Computed properties of AuAgC4P4 (P2/c)

AuAgC4P4 was built from AuAgC4N4 (P2/c) by replacing N by P.

The geometry is from PBEsol (VASP, 520 eV cutoff) under symmetry constraints. Single-point runs followed with the hybrid HSE06 (Quantum ESPRESSO) and r2SCAN (GPAW).

Computing times, on virtual CPUs of a shared Intel Xeon server
Method | k-points | One run
PBEsol (VASP) | 3×3×2 | not given
r2SCAN (GPAW) | 3×3×2 | 15 min on 8 CPUs
HSE06 (Quantum ESPRESSO) | 2×2×1 | not given
DD-r2SCANH (VASP) | 2×2×1 | not given
One run is the wall time to compute the 20-atom cell from scratch, at fixed geometry with those k-points, plus any analysis of its bands, orbitals and charges, which differs between methods. One run of DD-r2SCANH (VASP) leaves out the run for its permittivity.

An atom moved by 1.5 Å as the cell relaxed, so its bonds may not be those that it was built with. The cell's proportions changed by 29% as it relaxed. The formation energy's elemental references include diamond-cubic C and orthorhombic P.

The crystal is monoclinic (P2/c). Its primitive cell in extended XYZ format, in Å:
20
Lattice="6.1541 0 0.3657 0 5.112 0 -3.7548 0 14.331" pbc="T T T"
C -0.426 2.137 8.41
C 2.825 2.975 6.286
C 0.948 2.137 13.452
C 1.452 2.975 1.245
C 0.75 1.642 5.642
C 1.649 3.47 9.055
C 3.527 1.642 1.889
C -1.127 3.47 12.808
P -1.761 2.142 9.248
P 4.16 2.97 5.449
P 2.283 2.142 12.614
P 0.116 2.97 2.082
P 0.88 1.066 4.163
P 1.519 4.046 10.534
P 3.397 1.066 3.368
P -0.997 4.046 11.328
Ag -2.816 0.474 10.748
Ag -0.939 4.638 3.583
Au 1.2 2.556 7.348
Au 3.077 2.556 0.183

In PBEsol it is unstable against its elements.

Property | Method and value
Band gap (eV) | PBEsol gives 1.12, HSE06 gives 1.86, r2SCAN gives 1.33
Formation energy (eV/atom) | PBEsol gives 1.287
Volume per atom (Å³) | PBEsol gives 22.89
Harmonic-mean electron mass (m_e) | PBEsol gives 0.612

In PBEsol the gap is indirect; the valence edge is mainly C p and P p. LMBJ in the program VASP has no result, as it failed a test of convergence. The machine-learned potential PET-OMAD-S has no result, as it relaxes the crystal to another structure.